Computed properties of TaNbN2 (P4/mmm)

The starting structure is that of NbN (Fm-3m), with 1/2 of the Nb replaced by Ta in one ordered arrangement.

We optimised the atoms and lattice with plane-wave LDA in GPAW, keeping the symmetry. For comparison we relaxed it with the machine-learned potential PET-OMat-S and PBEsol (Quantum ESPRESSO).

Computing times, on virtual CPUs of a shared server
Method | k-points | One run
LDA (GPAW) | 12×12×8 | 2.4 min on 2 CPUs
PBEsol (Quantum ESPRESSO) | 12×12×8 | not given
SCAN (VASP) | 12×12×8 | not given
PET-OMat-S | n/a | under 1 s on 1 CPU
One run is the wall time to compute the 4-atom cell from scratch, at fixed geometry with those k-points, plus any analysis of its bands, orbitals and charges, which differs between methods.

A machine-learned potential finds that this structure, once disturbed, distorts and gains at least 104 meV per atom. The Fermi velocity is from interpolated bands, which at times puts it 10 to 20% too low. The density of states is a broadened average over interpolated bands, and can be 20% or more from the value at the Fermi level itself.

The crystal is tetragonal (P4/mmm). Its primitive cell in POSCAR format:
TaNbN2
1.0
3.0715 0 0
0 3.0715 0
0 0 4.3337
N Nb Ta
2 1 1
Direct
0 0 0
0.5 0.5 0.5
0.5 0.5 0
0 0 0.5

Formation energy (eV/atom): LDA gives −1.371, PET-OMat-S gives −0.905, PBEsol gives −1.146
Volume per atom (Å³): LDA gives 10.22, PET-OMat-S gives 10.92, PBEsol gives 10.48
Bulk modulus (GPa): PET-OMat-S gives 281
Density of states at E_F (states/eV per atom): LDA gives 0.45, PBEsol gives 0.46
Highest phonon at Γ (cm⁻¹): PET-OMat-S gives 432
Mean Fermi velocity (10⁵ m/s): LDA gives 8.7, PBEsol gives 8.5

It has no band gap in LDA, and the states at the Fermi level are mainly Nb d and Ta d. With 15×15×11 k-points in place of 12×12×8, LDA gives a density of states at E_F of 0.38 states/eV per atom.

At 0 K, LDA in the program VASP finds it unstable, with imaginary vibration at the zone centre (down to 248i cm⁻¹).